Hf3Zn2Ga (P-3m1)

This crystal was modelled from Sc3Zn2Ga (P-3m1) by replacing Sc by Hf.

How was it computed?
We optimised the atoms and lattice with plane-wave r2SCAN, keeping the symmetry. For comparison we relaxed it with PBEsol.

Computing times, on virtual CPUs of a shared AMD EPYC server
Method | k-points | One run
r2SCAN | 9×9×6 | 43 s on 1 CPU
PBEsol | 9×9×6 | 26 s on 1 CPU
r2SCAN+SOC | 9×9×6 | 48 s on 2 CPUs
HSE06 | 7×7×5 | 42 s on 4 CPUs
One run is the wall time to compute the 6-atom cell from scratch, at fixed geometry with those k-points, plus any analysis of its bands, orbitals and charges, which differs between methods.

The plasma energy is the unscreened one, from the bands' slopes on the Fermi surface, which was sampled on a fine grid of its own, and not on the k-mesh. It is not the plasmon's energy, which is shifted by transitions between bands. Among metals that have been measured, Drude fits to optical data mostly come within 10% of such values for simple and noble metals. They are up to about 40% lower for transition metals and their compounds, and lower still for strongly correlated ones. The mean over directions is a root mean square. Spin-orbit coupling can matter with Hf: in tests on metals with 5d elements, it lowered the plasma energy by 5% typically and 17% at most. The product ρλ of resistivity and mean free path follows from the Fermi surface alone, which was sampled on a fine grid of its own, and not on the k-mesh. It assumes one mean free path λ for all electrons, and gives neither ρ nor λ by itself. The smaller it is, the less resistivity a thin film's or wire's surfaces add. As a guide to real films it is rough: among metals that have been measured, fits to resistivity against thickness match it for some, and are larger for most, at times tenfold. The mean over directions is a harmonic one. Spin-orbit coupling can matter with Hf: in tests on W and Pt, it raised ρλ by 10 to 25%.

Where are the atoms?
data_Hf3Zn2Ga
_symmetry_space_group_name_H-M 'P-3m1'
_symmetry_Int_Tables_number 164
_cell_length_a 4.655
_cell_length_b 4.655
_cell_length_c 5.693
_cell_angle_alpha 90
_cell_angle_beta 90
_cell_angle_gamma 120
loop_
_atom_site_label
_atom_site_fract_x
_atom_site_fract_y
_atom_site_fract_z
Hf1 0 0 0
Hf2 0.3333 0.6667 0.3385
Zn1 0.6667 0.3333 0.1529
Ga1 0 0 0.5

What does the calculation predict?
Property | r2SCAN | PBEsol
Formation energy (eV/atom) | −0.275 | −0.264
Volume per atom (Å³) | 17.80 | 17.45
Drude plasma energy (mean over directions), in eV | 3.80 | 3.86
Resistivity times mean free path, ρλ (mean over directions), in 10⁻¹⁶ Ω m² | 15.5 | 14.2

It has no band gap in r2SCAN, and the states at the Fermi level are mainly Hf d. It has none in HSE06 either.

What is known of its stability?
At 0 K, PBEsol finds almost no stiffness against one strain.